Relaxed structures: FeCo2Ga

In FeCo2Ga, one Ga atom in 8 was replaced by Hg or Pb. All runs used one cell of 32 atoms, in which the atoms and the lattice relaxed.

Hg substituting for Ga in FeCo2Ga (Fm-3m), 1 in 8, spin-polarized, relaxed in PBEsol:
{"group": "Fm-3m", "cell": {"a": 11.337}, "sites": [["Co", "32f", 0.1243, 0.1243, 0.1243], ["Co", "32f", 0.1296, 0.1296, 0.3704], ["Fe", "8c", 0.25, 0.25, 0.25], ["Fe", "24e", 0, 0, 0.2497], ["Ga", "4a", 0, 0, 0], ["Ga", "24d", 0, 0.25, 0.25], ["Hg", "4b", 0, 0, 0.5]]}

Hg substituting for Ga in FeCo2Ga (Fm-3m), 1 in 8, spin-polarized, relaxed in r2SCAN:
{"group": "Fm-3m", "cell": {"a": 11.428}, "sites": [["Co", "32f", 0.1247, 0.1247, 0.1247], ["Co", "32f", 0.1287, 0.1287, 0.3713], ["Fe", "8c", 0.25, 0.25, 0.25], ["Fe", "24e", 0, 0, 0.2481], ["Ga", "4a", 0, 0, 0], ["Ga", "24d", 0, 0.25, 0.25], ["Hg", "4b", 0, 0, 0.5]]}

Pb substituting for Ga in FeCo2Ga (Fm-3m), 1 in 8, spin-polarized, relaxed in PBEsol:
{"group": "Fm-3m", "cell": {"a": 11.375}, "sites": [["Co", "32f", 0.1247, 0.1247, 0.1247], ["Co", "32f", 0.1296, 0.1296, 0.3704], ["Fe", "8c", 0.25, 0.25, 0.25], ["Fe", "24e", 0, 0, 0.2463], ["Ga", "4a", 0, 0, 0], ["Ga", "24d", 0, 0.25, 0.25], ["Pb", "4b", 0, 0, 0.5]]}

Pb substituting for Ga in FeCo2Ga (Fm-3m), 1 in 8, spin-polarized, relaxed in r2SCAN:
{"group": "Fm-3m", "cell": {"a": 11.447}, "sites": [["Co", "32f", 0.1247, 0.1247, 0.1247], ["Co", "32f", 0.1293, 0.1293, 0.3707], ["Fe", "8c", 0.25, 0.25, 0.25], ["Fe", "24e", 0, 0, 0.2462], ["Ga", "4a", 0, 0, 0], ["Ga", "24d", 0, 0.25, 0.25], ["Pb", "4b", 0, 0, 0.5]]}
